Relaxed structures: RuIr3O8

In RuIr3O8, every Ir atom was replaced by Nb or Ta. Each began in the structure of RuIr3O8, and the atoms and the lattice relaxed within its symmetry.

RuIr3O8 (R-3), relaxed in PBEsol (VASP):
{"group": "R-3", "cell": {"a": 6.877, "c": 8.419}, "sites": [["Ir", "9d", 0, 0.5, 0.5], ["O", "6c", 0, 0, 0.1494], ["O", "18f", 0.0328, 0.2643, 0.6163], ["Ru", "3b", 0, 0, 0.5]]}

RuIr3O8 (R-3), relaxed in vdW-DF2 (SIESTA):
{"group": "R-3", "cell": {"a": 7.117, "c": 8.702}, "sites": [["Ir", "9d", 0, 0.5, 0.5], ["O", "6c", 0, 0, 0.1488], ["O", "18f", 0.0316, 0.2649, 0.6171], ["Ru", "3b", 0, 0, 0.5]]}

RuNb3O8 (R-3), unstable to distortion according to a learned potential, relaxed in r2SCAN (VASP):
{"group": "R-3", "cell": {"a": 7.166, "c": 8.663}, "sites": [["Nb", "9d", 0, 0.5, 0.5], ["O", "6c", 0, 0, 0.153], ["O", "18f", 0.0413, 0.2736, 0.6143], ["Ru", "3b", 0, 0, 0.5]]}

RuNb3O8 (R-3), unstable to distortion according to a learned potential, relaxed in vdW-DF2 (SIESTA):
{"group": "R-3", "cell": {"a": 7.32, "c": 8.816}, "sites": [["Nb", "9d", 0, 0.5, 0.5], ["O", "6c", 0, 0, 0.1546], ["O", "18f", 0.0394, 0.2776, 0.616], ["Ru", "3b", 0, 0, 0.5]]}

RuTa3O8 (R-3), unstable to distortion according to a learned potential, relaxed in r2SCAN (VASP):
{"group": "R-3", "cell": {"a": 7.156, "c": 8.563}, "sites": [["O", "6c", 0, 0, 0.1539], ["O", "18f", 0.0394, 0.2793, 0.6159], ["Ru", "3b", 0, 0, 0.5], ["Ta", "9d", 0, 0.5, 0.5]]}

RuTa3O8 (R-3), unstable to distortion according to a learned potential, relaxed in vdW-DF2 (SIESTA):
{"group": "R-3", "cell": {"a": 7.341, "c": 8.76}, "sites": [["O", "6c", 0, 0, 0.1553], ["O", "18f", 0.0379, 0.2824, 0.6175], ["Ru", "3b", 0, 0, 0.5], ["Ta", "9d", 0, 0.5, 0.5]]}

RuTa3O8 (R-3), held on the lattice of RuIr3O8, relaxed in PBEsol (VASP):
{"group": "R-3", "cell": {"a": 6.877, "c": 8.419}, "sites": [["O", "6c", 0, 0, 0.1485], ["O", "18f", 0.0363, 0.2704, 0.6158], ["Ru", "3b", 0, 0, 0.5], ["Ta", "9d", 0, 0.5, 0.5]]}

RuTa3O8 (R-3), held on the lattice of RuIr3O8, relaxed in r2SCAN (VASP):
{"group": "R-3", "cell": {"a": 6.914, "c": 8.465}, "sites": [["O", "6c", 0, 0, 0.1499], ["O", "18f", 0.0371, 0.2741, 0.6169], ["Ru", "3b", 0, 0, 0.5], ["Ta", "9d", 0, 0.5, 0.5]]}

RuTa3O8 (R-3), held on the lattice of RuIr3O8, relaxed in vdW-DF2 (SIESTA):
{"group": "R-3", "cell": {"a": 7.117, "c": 8.703}, "sites": [["O", "6c", 0, 0, 0.1519], ["O", "18f", 0.0368, 0.2774, 0.6181], ["Ru", "3b", 0, 0, 0.5], ["Ta", "9d", 0, 0.5, 0.5]]}
